Relaxed structures: Hf2ZrS6

In Hf2ZrS6, every Hf atom was replaced by Ti or Sn. Each began in the structure of Hf2ZrS6, and the atoms and the lattice relaxed within its symmetry.

Hf2ZrS6 (P-3m1), relaxed in r2SCAN+D3(BJ) (VASP):
{"group": "P-3m1", "cell": {"a": 3.636, "c": 17.563}, "sites": [["Hf", "2c", 0, 0, 0.3334], ["S", "2d", "1/3", "2/3", 0.0829], ["S", "2d", "1/3", "2/3", 0.4146], ["S", "2d", "1/3", "2/3", 0.7478], ["Zr", "1a", 0, 0, 0]]}

Hf2ZrS6 (P-3m1), relaxed in LDA (SIESTA):
{"group": "P-3m1", "cell": {"a": 3.566, "c": 16.887}, "sites": [["Hf", "2c", 0, 0, 0.3335], ["S", "2d", "1/3", "2/3", 0.0871], ["S", "2d", "1/3", "2/3", 0.4188], ["S", "2d", "1/3", "2/3", 0.7519], ["Zr", "1a", 0, 0, 0]]}

Ti2ZrS6 (P-3m1), relaxed in r2SCAN+D3(BJ) (VASP):
{"group": "P-3m1", "cell": {"a": 3.503, "c": 17.165}, "sites": [["S", "2d", "1/3", "2/3", 0.0884], ["S", "2d", "1/3", "2/3", 0.416], ["S", "2d", "1/3", "2/3", 0.743], ["Ti", "2c", 0, 0, 0.3365], ["Zr", "1a", 0, 0, 0]]}

Ti2ZrS6 (P-3m1), relaxed in LDA (SIESTA):
{"group": "P-3m1", "cell": {"a": 3.43, "c": 16.411}, "sites": [["S", "2d", "1/3", "2/3", 0.0936], ["S", "2d", "1/3", "2/3", 0.4209], ["S", "2d", "1/3", "2/3", 0.7477], ["Ti", "2c", 0, 0, 0.3366], ["Zr", "1a", 0, 0, 0]]}

Sn2ZrS6 (P-3m1), relaxed in LDA (SIESTA):
{"group": "P-3m1", "cell": {"a": 3.641, "c": 16.79}, "sites": [["S", "2d", "1/3", "2/3", 0.0856], ["S", "2d", "1/3", "2/3", 0.4224], ["S", "2d", "1/3", "2/3", 0.755], ["Sn", "2c", 0, 0, 0.3337], ["Zr", "1a", 0, 0, 0]]}

Ti2ZrS6 (P-3m1), held on the lattice of Hf2ZrS6, relaxed in r2SCAN+D3(BJ) (VASP):
{"group": "P-3m1", "cell": {"a": 3.636, "c": 17.565}, "sites": [["S", "2d", "1/3", "2/3", 0.0832], ["S", "2d", "1/3", "2/3", 0.4118], ["S", "2d", "1/3", "2/3", 0.7378], ["Ti", "2c", 0, 0, 0.337], ["Zr", "1a", 0, 0, 0]]}

Ti2ZrS6 (P-3m1), held on the lattice of Hf2ZrS6, relaxed in PBE+D3(BJ) (VASP):
{"group": "P-3m1", "cell": {"a": 3.611, "c": 17.225}, "sites": [["S", "2d", "1/3", "2/3", 0.0859], ["S", "2d", "1/3", "2/3", 0.4144], ["S", "2d", "1/3", "2/3", 0.74], ["Ti", "2c", 0, 0, 0.3372], ["Zr", "1a", 0, 0, 0]]}

Ti2ZrS6 (P-3m1), held on the lattice of Hf2ZrS6, relaxed in LDA (SIESTA):
{"group": "P-3m1", "cell": {"a": 3.567, "c": 16.886}, "sites": [["S", "2d", "1/3", "2/3", 0.0875], ["S", "2d", "1/3", "2/3", 0.4157], ["S", "2d", "1/3", "2/3", 0.7419], ["Ti", "2c", 0, 0, 0.3369], ["Zr", "1a", 0, 0, 0]]}
